Relaxed structures: Ba2Se3

One point defect at a time was put into Ba2Se3: Se vacancy (site 3 of 3); Ba vacancy; Se interstitial. The perfect cell has 30 atoms. Its lattice was held, and the atoms relaxed.

Ba2Se3 (Cmc21), relaxed in HSE06:
{"group": "Cmc2_1", "cell": {"a": 8.585, "b": 9.188, "c": 8.471}, "sites": [["Ba", "8b", 0.2417, 0.1305, 0.0009], ["Se", "4a", 0, 0.1022, 0.6878], ["Se", "4a", 0, 0.2805, 0.2466], ["Se", "4a", 0, 0.4546, 0.7693]]}

A neutral Se vacancy (site 3 of 3) in Ba2Se3 (Cmc21), 30-atom cell, relaxed in HSE06:
29
Lattice="0 0 8.4712 8.5852 0 0 -4.2926 13.782 0" pbc="T T T"
Ba -2.127 7.908 0.061
Ba 2.127 7.908 0.061
Se 0 5.078 1.925
Se 4.293 10.878 1.914
Se 0 2.635 2.139
Se 4.293 0.147 2.152
Se 0 11.507 2.182
Se 4.293 13.3 2.182
Se 0 8.07 2.546
Se 4.293 7.743 2.591
Se 4.293 3.433 2.801
Ba 2.268 5.735 4.167
Ba 6.317 5.735 4.167
Ba -2.114 9.966 4.175
Ba 2.114 9.966 4.175
Ba 2.144 1.258 4.272
Ba 6.442 1.258 4.272
Se 0 4.228 6.198
Se 4.293 11.502 6.155
Se 0 6.682 6.325
Se 4.293 9.082 6.415
Se 0 1.038 6.761
Se 4.293 1.066 6.766
Se 0 10.173 6.85
Se 4.293 5.602 7.041
Ba -2.067 12.586 8.29
Ba 2.067 12.586 8.29
Ba 2.263 3.208 8.374
Ba 6.322 3.208 8.374

A neutral Se vacancy (site 3 of 3) in Ba2Se3 (Cmc21), 30-atom cell, relaxed in PBEsol:
29
Lattice="0 0 8.4118 8.4868 0 0 -4.2434 13.2087 0" pbc="T T T"
Ba -2.107 7.583 0.051
Ba 2.107 7.583 0.051
Se 0 5.076 1.902
Se 4.243 10.226 1.872
Se 4.243 0.3 2.09
Se 0 2.536 2.162
Se 0 11.017 2.157
Se 4.243 12.732 2.16
Se 4.243 7.354 2.527
Se 0 7.823 2.495
Se 4.243 3.308 2.751
Ba 2.096 1.161 4.247
Ba 6.391 1.161 4.247
Ba 2.227 5.475 4.176
Ba 6.26 5.475 4.176
Ba -2.102 9.594 4.164
Ba 2.102 9.594 4.164
Se 4.243 11.116 6.108
Se 0 3.958 6.166
Se 0 6.496 6.251
Se 4.243 8.608 6.317
Se 4.243 1 6.687
Se 0 0.969 6.754
Se 0 9.747 6.801
Se 4.243 5.362 6.975
Ba -2.037 12.041 8.26
Ba 2.037 12.041 8.26
Ba 2.244 3.052 8.363
Ba 6.243 3.052 8.363

A neutral Se vacancy (site 3 of 3) in Ba2Se3 (Cmc21), 30-atom cell, relaxed in r2SCAN:
29
Lattice="0 0 8.498 8.5979 0 0 -4.299 13.7356 0" pbc="T T T"
Ba -2.133 7.872 0.055
Ba 2.133 7.872 0.055
Se 0 5.137 1.921
Se 4.299 10.787 1.901
Se 4.299 0.224 2.138
Se 0 2.652 2.172
Se 0 11.512 2.209
Se 4.299 13.235 2.195
Se 0 8.067 2.541
Se 4.299 7.692 2.586
Se 4.299 3.434 2.798
Ba 2.268 5.702 4.189
Ba 6.329 5.702 4.189
Ba -2.121 9.94 4.187
Ba 2.121 9.94 4.187
Ba 2.138 1.238 4.29
Ba 6.46 1.238 4.29
Se 0 4.174 6.22
Se 4.299 11.491 6.165
Se 0 6.666 6.339
Se 4.299 9.037 6.425
Se 0 1.024 6.805
Se 4.299 1.052 6.77
Se 0 10.145 6.874
Se 4.299 5.567 7.057
Ba -2.068 12.532 8.321
Ba 2.068 12.532 8.321
Ba 2.269 3.184 8.419
Ba 6.328 3.184 8.419

A neutral Ba vacancy in Ba2Se3 (Cmc21), 30-atom cell, relaxed in HSE06:
29
Lattice="0 0 8.4712 8.5852 0 0 -4.2926 13.782 0" pbc="T T T"
Ba 2.215 3.031 0.016
Ba -2.101 7.766 0.004
Ba 2.193 7.832 0.002
Ba -2.074 12.566 0.014
Se 4.451 0.907 1.527
Se 0.03 5.569 1.9
Se 4.324 10.034 1.898
Se 4.37 4.383 2.191
Se 0.081 11.212 2.189
Se 4.197 6.793 2.429
Se -0.093 8.803 2.428
Se -0.066 3.242 2.469
Se 4.232 12.36 2.465
Ba 6.554 0.908 4.19
Ba 2.232 4.859 4.421
Ba 6.416 5.575 4.394
Ba 2.128 10.02 4.391
Ba -2.057 10.741 4.42
Se 4.186 2.126 5.957
Se -0.106 13.473 5.956
Se 0.108 6.693 6.311
Se 4.404 8.906 6.31
Se -0.039 4.263 6.476
Se 4.255 11.337 6.474
Se 4.304 5.521 6.925
Se 0.014 10.077 6.923
Se -0.139 0.909 7.159
Ba 6.286 3.078 8.382
Ba 1.996 12.52 8.382

A neutral Ba vacancy in Ba2Se3 (Cmc21), 30-atom cell, relaxed in PBEsol:
29
Lattice="0 0 8.4118 8.4868 0 0 -4.2434 13.2087 0" pbc="T T T"
Ba 2.185 2.948 0.015
Ba -2.087 7.437 0.009
Ba 2.156 7.513 0.009
Ba -2.059 12.002 0.015
Se 4.38 0.87 1.605
Se 0.027 5.367 1.83
Se 4.269 9.582 1.83
Se 4.319 4.103 2.187
Se 0.074 10.845 2.186
Se -0.054 3.025 2.449
Se 4.128 6.589 2.437
Se -0.116 8.36 2.439
Se 4.189 11.924 2.45
Ba 6.514 0.872 4.222
Ba 6.352 5.377 4.34
Ba 2.108 9.575 4.341
Ba 2.197 4.649 4.377
Ba -2.046 10.301 4.378
Se 4.155 2.117 5.96
Se -0.087 12.831 5.959
Se 0.11 6.473 6.237
Se 4.353 8.476 6.237
Se -0.052 3.966 6.378
Se 4.192 10.982 6.379
Se 4.25 5.284 6.88
Se 0.006 9.665 6.881
Se -0.112 0.871 7.044
Ba 6.24 2.978 8.355
Ba 1.997 11.971 8.355

A neutral Ba vacancy in Ba2Se3 (Cmc21), 30-atom cell, relaxed in r2SCAN:
29
Lattice="0 0 8.498 8.5979 0 0 -4.299 13.7356 0" pbc="T T T"
Ba 2.212 3.035 0.024
Ba -2.102 7.731 0.006
Ba 2.197 7.815 0.005
Ba -2.087 12.509 0.023
Se 4.447 0.905 1.55
Se 0.037 5.512 1.873
Se 4.337 10.034 1.872
Se 4.382 4.373 2.199
Se 0.083 11.174 2.198
Se 4.191 6.809 2.449
Se -0.108 8.738 2.449
Se -0.068 3.183 2.482
Se 4.232 12.363 2.482
Ba 6.575 0.905 4.219
Ba 2.242 4.815 4.439
Ba 6.437 5.597 4.397
Ba 2.139 9.95 4.397
Ba -2.057 10.73 4.439
Se 4.182 2.135 5.981
Se -0.117 13.41 5.981
Se 0.124 6.684 6.323
Se 4.423 8.859 6.323
Se -0.047 4.221 6.481
Se 4.252 11.322 6.481
Se 4.315 5.505 6.948
Se 0.017 10.04 6.947
Se -0.139 0.906 7.168
Ba 6.297 3.079 8.416
Ba 1.998 12.467 8.416

A neutral Se interstitial in Ba2Se3 (Cmc21), 30-atom cell, relaxed in HSE06:
31
Lattice="0 0 8.4712 8.5852 0 0 -4.2926 13.782 0" pbc="T T T"
Ba -2.074 7.832 0.134
Ba 2.074 7.832 0.134
Ba 2.177 3.227 0.154
Ba 6.408 3.227 0.154
Se 4.293 13.674 1.923
Se 4.293 0.329 1.976
Se 0 5.545 2.066
Se 4.293 9.379 2.059
Se 4.293 6.964 2.305
Se 0 11.653 2.262
Se 0 3.115 2.488
Se 0 8.496 2.562
Se 4.293 3.638 2.699
Se 4.293 12.483 4.013
Ba 2.08 1.183 4.261
Ba 6.505 1.183 4.261
Ba 2.231 5.532 4.386
Ba 6.354 5.532 4.386
Ba -2.063 10.118 4.394
Ba 2.063 10.118 4.394
Se 0 13.463 6.138
Se 4.293 8.36 6.311
Se 4.293 2.119 6.42
Se 0 4.252 6.425
Se 0 6.702 6.386
Se 4.293 10.776 6.669
Se 4.293 5.316 6.994
Se 0 10.062 6.983
Se 0 1.031 7.142
Ba -2.075 12.432 8.372
Ba 2.075 12.432 8.372

A neutral Se interstitial in Ba2Se3 (Cmc21), 30-atom cell, relaxed in PBEsol:
31
Lattice="0 0 8.4118 8.4868 0 0 -4.2434 13.2087 0" pbc="T T T"
Ba -2.117 7.467 0.145
Ba 2.117 7.467 0.145
Ba -2.08 11.825 0.055
Ba 2.08 11.825 0.055
Ba 2.15 2.982 0.161
Ba 6.337 2.982 0.161
Se 4.243 0.6 1.799
Se 4.243 9.275 1.792
Se 0 5.386 1.938
Se 0 0.041 2.004
Se 4.243 6.52 2.328
Se 0 10.932 2.324
Se 0 2.94 2.489
Se 4.243 3.838 2.52
Se 0 8.314 2.454
Se 4.243 11.975 4.131
Ba 2.104 1.062 4.265
Ba 6.383 1.062 4.265
Ba 2.151 5.3 4.395
Ba 6.336 5.3 4.395
Ba -2.122 9.633 4.362
Ba 2.122 9.633 4.362
Se 4.243 7.853 6.233
Se 0 12.791 6.176
Se 4.243 2.127 6.311
Se 0 6.559 6.334
Se 0 4.001 6.389
Se 4.243 10.389 6.569
Se 4.243 5.099 6.915
Se 0 9.624 6.902
Se 0 0.925 7.131

A neutral Se interstitial in Ba2Se3 (Cmc21), 30-atom cell, relaxed in r2SCAN:
31
Lattice="0 0 8.498 8.5979 0 0 -4.299 13.7356 0" pbc="T T T"
Ba -2.084 7.809 0.125
Ba 2.084 7.809 0.125
Ba 2.174 3.194 0.164
Ba 6.424 3.194 0.164
Se 4.299 13.62 1.939
Se 4.299 0.377 1.96
Se 0 5.57 2.045
Se 4.299 9.409 2.037
Se 4.299 6.962 2.312
Se 0 11.613 2.283
Se 0 3.117 2.512
Se 0 8.492 2.562
Se 4.299 3.672 2.696
Se 4.299 12.454 4.065
Ba 2.088 1.188 4.28
Ba 6.51 1.188 4.28
Ba 2.223 5.535 4.39
Ba 6.375 5.535 4.39
Ba -2.076 10.089 4.413
Ba 2.076 10.089 4.413
Se 0 13.38 6.153
Se 4.299 8.232 6.308
Se 4.299 2.12 6.441
Se 0 4.208 6.44
Se 0 6.691 6.404
Se 4.299 10.691 6.708
Se 4.299 5.282 7.007
Se 0 10.011 7.006
Se 0 1.006 7.182
Ba -2.084 12.367 8.409
Ba 2.084 12.367 8.409
